Relaxed structures: Zr2Ni2In

In Zr2Ni2In, every Ni atom was replaced by Co or Au. Each began in the structure of Zr2Ni2In, and the atoms and the lattice relaxed within its symmetry.

Zr2Au2In (P4/mbm), unstable to distortion according to a learned potential, relaxed in PBEsol (VASP):
{"group": "P4/mbm", "cell": {"a": 7.503, "c": 3.573}, "sites": [["Au", "4g", 0.1282, 0.6282, 0], ["In", "2a", 0, 0, 0], ["Zr", "4h", 0.172, 0.328, 0.5]]}

Zr2Au2In (P4/mbm), held on the lattice of Zr2Ni2In, relaxed in PBEsol (VASP):
{"group": "P4/mbm", "cell": {"a": 7.117, "c": 3.302}, "sites": [["Au", "4g", 0.1285, 0.6285, 0], ["In", "2a", 0, 0, 0], ["Zr", "4h", 0.1729, 0.3271, 0.5]]}
